Relaxed structures: Ge3Si3N8

One point defect at a time was put into Ge3Si3N8: N vacancy (site 2 of 4); Si vacancy (6-fold site); Ge vacancy (4-fold site). The perfect cell has 28 atoms. Its lattice was held, and the atoms relaxed.

A neutral N vacancy (site 2 of 4) in Ge3Si3N8 (Imm2), 28-atom cell, relaxed in r2SCAN:
27
Lattice="-5.626 0 0 0 -5.6505 0 0 0 7.9784" pbc="T T T"
Ge -2.813 -2.922 0.064
N 0 -4.341 1.002
N 0 -1.355 0.989
N -2.813 -1.169 1.032
Si -4.267 -0.091 1.026
Si -1.359 -0.091 1.026
Si 0 -2.848 2.025
Ge -2.813 -4.25 2.945
N -4.163 -0.001 2.858
N -1.463 -0.001 2.858
Ge -2.813 -1.401 2.994
N -4.186 -2.818 3.06
N -1.44 -2.818 3.06
Ge 0 -5.641 3.983
N -2.813 -4.153 4.953
N 0 -4.092 5.014
Si -4.216 -2.827 4.99
Si -1.41 -2.827 4.99
N -2.813 -1.488 4.969
N 0 -1.54 5.011
Si -2.813 -5.637 6.022
N -4.295 -2.795 6.832
N -1.331 -2.795 6.832
Ge 0 -1.41 6.948
Ge 0 -4.198 6.986
N -4.243 -5.61 7.104
N -1.383 -5.61 7.104

A neutral N vacancy (site 2 of 4) in Ge3Si3N8 (Imm2), 28-atom cell, relaxed in LDA:
27
Lattice="-5.5936 0 0 0 -5.6183 0 0 0 7.9335" pbc="T T T"
Ge -2.797 -2.916 0.074
N 0 -4.319 0.997
N 0 -1.349 0.985
N -2.797 -1.167 1.021
Si -4.243 -0.088 1.012
Si -1.351 -0.088 1.012
Si 0 -2.834 2.014
N -4.138 -5.614 2.836
N -1.456 -5.614 2.836
Ge -2.797 -4.224 2.945
N -4.163 -2.801 3.045
N -1.431 -2.801 3.045
Ge -2.797 -1.392 2.973
Ge 0 -5.605 3.956
N -2.797 -4.13 4.928
N -2.797 -1.479 4.943
N 0 -4.066 4.982
Si -4.191 -2.808 4.962
Si -1.403 -2.808 4.962
N 0 -1.53 4.98
Si -2.797 -5.609 5.989
N -4.265 -2.781 6.797
N -1.329 -2.781 6.797
Ge 0 -4.174 6.944
Ge 0 -1.404 6.911
N -4.216 -5.579 7.065
N -1.377 -5.579 7.065

A neutral Si vacancy (6-fold site) in Ge3Si3N8 (Imm2), 28-atom cell, relaxed in r2SCAN (doubtful: the cell, or its vacuum, may be too small for this result):
27
Lattice="-5.626 0 0 0 -5.6505 0 0 0 7.9784" pbc="T T T"
N -2.223 -4.131 1.036
N -0.564 -4.11 1.029
N -2.223 -1.52 1.036
N -0.564 -1.54 1.029
Si -1.388 0 1.015
Si -0.158 -2.825 2.171
N -4.113 0 2.793
N -1.492 0 2.911
Ge -2.848 -4.277 3.015
N -4.215 -2.825 2.955
Ge -2.848 -1.374 3.015
N -1.523 -2.825 3.225
Ge -5.556 0 3.932
N -5.591 -4.092 4.992
N -2.847 -4.136 5.014
Si -4.22 -2.825 4.998
Si -1.399 -2.825 4.985
N -5.591 -1.558 4.992
N -2.847 -1.514 5.014
Si -2.867 0 6.028
N -1.253 -2.825 6.742
Ge -5.596 -4.288 6.944
Ge -5.596 -1.362 6.944
N -4.308 -2.825 6.971
N -1.364 0 7.046
N -4.277 0 7.055
Ge -2.699 -2.825 7.802

A neutral Si vacancy (6-fold site) in Ge3Si3N8 (Imm2), 28-atom cell, relaxed in LDA (doubtful: the cell, or its vacuum, may be too small for this result):
27
Lattice="-5.5936 0 0 0 -5.6183 0 0 0 7.9335" pbc="T T T"
N -2.182 -4.09 1.03
N -0.588 -4.072 1.023
N -2.182 -1.528 1.03
N -0.588 -1.547 1.023
Si -1.381 0 1.004
Si -0.15 -2.809 2.167
N -4.09 0 2.766
N -4.187 -2.809 2.947
N -1.479 0 2.889
Ge -2.828 -4.252 2.993
Ge -2.828 -1.366 2.993
N -1.514 -2.809 3.209
Ge -5.521 0 3.908
N -5.56 -4.071 4.962
N -2.831 -4.114 4.989
Si -4.196 -2.809 4.968
Si -1.394 -2.809 4.958
N -5.56 -1.547 4.962
N -2.831 -1.504 4.989
Si -2.852 0 5.995
N -1.246 -2.809 6.704
Ge -5.566 -4.263 6.91
N -4.287 -2.809 6.926
Ge -5.566 -1.355 6.91
N -4.254 0 7.024
N -1.362 0 7.013
Ge -2.691 -2.809 7.752

A neutral Ge vacancy (4-fold site) in Ge3Si3N8 (Imm2), 28-atom cell, relaxed in r2SCAN (doubtful: the cell, or its vacuum, may be too small for this result):
27
Lattice="-5.626 0 0 0 -5.6505 0 0 0 7.9784" pbc="T T T"
N 0 -4.331 1.003
N 0 -1.319 1.003
Si -4.336 0 1.031
Si -1.29 0 1.031
N -2.813 -4.745 1.093
N -2.813 -0.906 1.093
Si 0 -2.825 1.987
N -4.18 0 2.929
N -1.446 0 2.929
Ge -2.813 -4.277 3.011
N -4.155 -2.825 3.02
N -1.471 -2.825 3.02
Ge -2.813 -1.374 3.011
Ge 0 0 3.999
N -2.813 -4.136 5.022
N 0 -4.107 4.964
Si -4.247 -2.825 4.976
Si -1.379 -2.825 4.976
N -2.813 -1.515 5.022
N 0 -1.543 4.964
Si -2.813 0 6.066
N -4.436 -2.825 6.788
N -1.19 -2.825 6.788
Ge 0 -4.278 6.937
Ge 0 -1.373 6.937
N -4.281 0 7.064
N -1.345 0 7.064

A neutral Ge vacancy (4-fold site) in Ge3Si3N8 (Imm2), 28-atom cell, relaxed in LDA (doubtful: the cell, or its vacuum, may be too small for this result):
27
Lattice="-5.5936 0 0 0 -5.6183 0 0 0 7.9335" pbc="T T T"
N 0 -4.299 0.998
N 0 -1.319 0.998
Si -4.325 0 1.016
Si -1.269 0 1.016
N -2.797 -4.749 1.082
N -2.797 -0.87 1.082
Si 0 -2.809 1.984
N -4.165 0 2.901
N -1.429 0 2.901
Ge -2.797 -4.254 2.998
N -4.13 -2.809 3.005
N -1.464 -2.809 3.005
Ge -2.797 -1.365 2.998
Ge 0 0 3.986
N 0 -4.076 4.939
N 0 -1.543 4.939
N -2.797 -4.125 4.975
Si -4.209 -2.809 4.956
Si -1.384 -2.809 4.956
N -2.797 -1.494 4.975
Si -2.797 0 6.031
N -4.347 -2.809 6.757
N -1.246 -2.809 6.757
Ge 0 -4.221 6.903
Ge 0 -1.398 6.903
N -4.261 0 7.028
N -1.333 0 7.028
